Ba2Co2CrF12 (P-1)

The starting structure is that of Ba2Cu2VF12 (P-1), with Cu replaced by Co, and V replaced by Cr.

Method
VASP relaxed the atoms and the lattice in PBE+U, with PBE PAW potentials (F, Cr_pv, Co, Ba_sv_GW), a 520 eV cutoff, Gaussian smearing of 0.05 eV, U = 3.7 eV on Cr d, U = 3.32 eV on Co d and 5×4×4 k-points along the computed cell's own vectors. r2SCAN was run once at that geometry, with no U, from the same starting spins. Its potential for Cr has the 3p shell in the core. The spins are collinear and spin–orbit coupling is left out, so no moment has an orbital part. An atom's moment is the part within a sphere round it, so the atoms' moments needn't add up to the cell's. In a test, such moments on V to Ni lay typically 0.2 to 0.4 μB from measured ordered moments. In a test, a search of spin orders like the one below ended with antiparallel spins for three in four known antiferromagnets, and with parallel ones for seven in eight ferromagnets.

Computing times, on virtual CPUs of a shared Intel Xeon server
Method | k-points | Work | Runs | Total CPU time
PBE+U (VASP) | 5×4×4 | 1 cell of 17 atoms, relaxed | 16 | 37 h
r2SCAN (VASP) | 5×4×4 | 1 cell of 17 atoms, fixed geometry | 1 | 3 h
A total includes any relaxation, mostly from another method's geometry, and further runs for band edges, spin states, other properties or references, whose cells and meshes can differ.

In a metal, r2SCAN tends to overstate moments. The PBE+U formation energy is against the pure elements, each relaxed by the same method but with no U on Cr or Co. It includes the fitted corrections of Wang et al. (2021) that the Materials Project uses: −0.462 eV for each F, −1.999 eV for each Cr and −1.638 eV for each Co. In a test on known compounds, such values lay typically 0.05 eV per atom from measured enthalpies, and over 0.18 in one case of ten. It doesn't show whether the crystal is stable against other compounds.

Results
Property | Method and value
Net spin moment of the 17-atom cell | PBE+U gives 4.00 μB, r2SCAN gives 4.00 μB
Formation energy | PBE+U gives −3.173 eV/atom
Volume | PBE+U gives 14.09 Å³ per atom

In PBE+U the state given has antiparallel spins that don't cancel, and no gap or one of under 0.1 eV. Its spins started with sizes of 4 μB on Cr and 4 μB on Co. The crystal was first relaxed from a start with parallel spins, and two other patterns of signs were then tried at that geometry. The lower lay 5 meV per atom of Co or Cr below the first state, so it was relaxed in its turn and is the one given. The first had parallel spins, with a net moment of 10.00 μB for this cell. So small a difference leaves the true order open. The same was done from low starting moments on Co, which ended 98 meV per atom higher, with up to 0.6 μB on Co. The relaxation kept the symmetry of the atoms and their starting spins. Any distortions of under 0.02 Å were then averaged out.

Structure
The crystal is triclinic (P-1). Its 17-atom cell in fractional coordinates:
a, b, c = 5.434, 6.879, 7.613 Å; α, β, γ = 65.03°, 69.96°, 74.15°
F 0.0338 0.2081 0.0112
F 0.9662 0.7919 0.9888
F 0.1101 0.4005 0.2463
F 0.8899 0.5995 0.7537
F 0.6287 0.4845 0.1558
F 0.3713 0.5155 0.8442
F 0.7461 0.0377 0.4609
F 0.2539 0.9623 0.5391
F 0.3046 0.3509 0.5313
F 0.6954 0.6491 0.4687
F 0.5218 0.0914 0.1437
F 0.4782 0.9086 0.8563
Cr 0 0.5 0
Co 0.4485 0.2212 0.3339
Co 0.5515 0.7788 0.6661
Ba 0.1955 0.7982 0.258
Ba 0.8045 0.2018 0.742

Spin moments in μB, in the same order of atoms:
PBE+U: 0.00 0.00 0.04 0.04 0.05 0.05 0.10 0.10 0.11 0.11 0.10 0.10 −2.89 3.04 3.04 0.00 0.00
r2SCAN: −0.01 −0.01 0.04 0.04 0.04 0.04 0.11 0.11 0.11 0.11 0.11 0.11 −2.84 3.01 3.01 0.00 0.00